Tetragonal NbPt3 from first principles

NbPt3 was built from NbPd3 (I4/mmm) by replacing Pd by Pt.

Our DFT code relaxed the cell in r2SCAN, with our DFT code's soft PAW datasets, plane waves to 500 eV, Gaussian smearing of 0.1 eV. That geometry also served for RPA@r2SCAN (VASP). A copy was also relaxed with the hybrid HSE06 (our DFT code) and PBEsol (our DFT code).

Computing times, on virtual CPUs of a shared AMD EPYC server
Method | k-points | One run
r2SCAN (our DFT code) | 13×13×13 | 40 s on 1 CPU
r2SCAN (VASP) | 13×13×13 | not given
PBEsol (our DFT code) | 13×13×13 | 33 s on 1 CPU
r2SCAN+D3(BJ) (our DFT code) | 13×13×13 | 32 s on 1 CPU
HSE06 (our DFT code) | 12×12×12 | 41 s on 12 CPUs
RPA@r2SCAN (VASP) | n/a | not given
One run is the wall time to compute the 4-atom cell from scratch, at fixed geometry with those k-points, plus any analysis of its bands, orbitals and charges, which differs between methods. The RPA's time for a cell covers about twenty starts of its program, on the primitive cell and several k-meshes, which count as one run.

The RPA's numerical error is about 5 meV per atom in a crystal with a clear gap and 15 in one without, or at times three times that, so it doesn't resolve smaller differences. HSE06 tends to make a metal's bands too wide and its moments too large, so a GGA is often nearer to measurement. The density of states is a broadened average over interpolated bands, and can be 20% or more from the value at the Fermi level itself.

The crystal is tetragonal (I4/mmm). Its primitive cell in POSCAR format:
NbPt3
1.0
-1.9693 1.9693 4.0317
1.9693 -1.9693 4.0317
1.9693 1.9693 -4.0317
Nb Pt
1 3
Direct
0 0 0
0.5 0.5 0
0.75 0.25 0.5
0.25 0.75 0.5

Method | Formation energy (eV/atom) | Volume per atom (Å³) | Density of states within 0.4 eV of E_F (states/eV per atom)
r2SCAN | −0.711 | 15.64 | 0.51
HSE06 | −0.811 | 15.46 | 0.36
PBEsol | −0.679 | 15.38 | 0.56
RPA@r2SCAN | −0.706 | n/a | n/a

It has no band gap in r2SCAN, and the states at the Fermi level are mainly Nb d and Pt d. It has none in HSE06 either.

At 0 K, the machine-learned potential MACE-MPA-0 finds no imaginary vibration in a supercell of 32 atoms.